Relaxed structures: TiNb2Al9

One point defect at a time was put into TiNb2Al9: Al vacancy (site 4 of 4); Ti-on-Nb antisite. The perfect cell has 24 atoms. Its lattice was held, and the atoms relaxed.

A neutral Al vacancy (site 4 of 4) in TiNb2Al9 (C2/m), 24-atom cell, relaxed in LDA (VASP):
23
Lattice="-0.5423 5.3634 5.004 -0.5423 -5.3634 5.004 6.8507 -2.6817 -0.0117" pbc="T T T"
Al 2.087 -1.33 1.71
Al -0.236 -2.672 2.511
Ti 6.565 -2.685 2.48
Al -0.262 2.672 2.515
Al 4.217 -4.017 3.327
Al 4.164 -1.328 3.362
Al 4.152 1.325 3.36
Nb 1.834 -2.724 4.171
Nb 1.826 2.723 4.164
Al -0.541 -4.024 5.005
Al -0.501 -1.325 4.981
Al -0.511 1.329 4.982
Al 6.305 1.344 4.992
Nb 3.93 -5.367 5.846
Al 3.929 -2.668 5.831
Al 3.907 2.668 5.833
Nb 3.974 0.004 5.855
Al 1.575 -1.325 6.617
Al 1.575 1.322 6.615
Al 1.541 -4.029 6.707
Ti -0.807 0.004 7.487
Al 3.669 -1.349 8.328
Al 1.282 0 9.153

A neutral Ti-on-Nb antisite in TiNb2Al9 (C2/m), 24-atom cell, relaxed in LDA (VASP):
24
Lattice="-0.5423 5.3634 5.004 -0.5423 -5.3634 5.004 6.8507 -2.6817 -0.0117" pbc="T T T"
Al 2.098 -1.341 1.66
Al -0.268 -2.683 2.502
Ti -0.271 0 2.499
Al -0.263 2.683 2.518
Al 4.216 -4.016 3.323
Al 4.214 -1.346 3.322
Al 4.204 1.348 3.327
Nb 1.836 -2.682 4.174
Al 1.819 0.015 4.151
Ti 1.833 2.682 4.171
Al 6.307 -6.71 4.995
Al -0.542 -1.336 5.006
Al -0.533 1.336 4.999
Al -0.535 4.028 5
Nb 3.93 -5.362 5.827
Al 3.945 -2.681 5.848
Nb 3.935 -0.001 5.826
Al 3.936 2.681 5.829
Al 1.547 -4.023 6.681
Al 1.549 -1.34 6.682
Al 1.556 1.341 6.664
Ti 6.036 -2.682 7.492
Al 3.663 -1.349 8.333
Al 1.278 -0.015 9.152
